Computed properties of AuGa4Sb (R-3m)

This crystal was derived from AuIn4Sb (R-3m; itself made from AuIn2 by substitution) by replacing In by Sn, then replacing Sn by Ga.

How was it computed?
We optimised the atoms and lattice with plane-wave r2SCAN in our DFT code, keeping the symmetry. For comparison we relaxed it with the hybrid HSE06 (our DFT code), PBEsol (our DFT code) and the machine-learned potential PET-MAD-S 1.6.

Computing times, on virtual CPUs of a shared AMD EPYC server
Method | k-points | One run
r2SCAN (our DFT code) | 11×11×11 | 97 s on 1 CPU
r2SCAN (VASP) | 11×11×11 | not given
PBEsol (our DFT code) | 11×11×11 | 53 s on 1 CPU
HLE17 (VASP) | 11×11×11 | not given
r2SCAN+SOC (our DFT code) | 11×11×11 | 1.7 min on 2 CPUs
HSE06 (our DFT code) | 9×9×9 | 39 s on 12 CPUs
PET-MAD-S 1.6 | n/a | under 1 s on 1 CPU
One run is the wall time to compute the 6-atom cell from scratch, at fixed geometry with those k-points, plus any analysis of its bands, orbitals and charges, which differs between methods.

The cell's proportions changed by 30% as it relaxed. HSE06 tends to make a metal's bands too wide and its moments too large, so a GGA is often nearer to measurement. The density of states is a broadened average over interpolated bands, and can be 20% or more from the value at the Fermi level itself.

Where are the atoms?
The crystal is trigonal, R-3m (No. 166, hexagonal axes), with a = 4.347 Å, c = 24.063 Å. Its sites are Ga 6c (0, 0, 0.1082), 6c (0, 0, 0.3694); Sb 3b (0, 0, 1/2); Au 3a (0, 0, 0).

What does the calculation predict?
Formation energy (eV/atom): r2SCAN gives −0.025, HSE06 gives −0.044, PBEsol gives −0.058, PET-MAD-S 1.6 gives −0.015
Volume per atom (Å³): r2SCAN gives 21.88, HSE06 gives 22.33, PBEsol gives 21.60, PET-MAD-S 1.6 gives 21.63
Density of states at E_F (states/eV per atom): r2SCAN gives 0.38, HSE06 gives 0.37, PBEsol gives 0.40
Highest phonon at Γ (cm⁻¹): HSE06 gives 159, PBEsol gives 163, PET-MAD-S 1.6 gives 169

It has no band gap in r2SCAN, and the states at the Fermi level are mainly Ga p and Ga s. It has none in HSE06 either.

What is known of its stability?
At 0 K, PBEsol finds almost no stiffness against one strain, though HSE06 finds no imaginary vibration at the zone centre.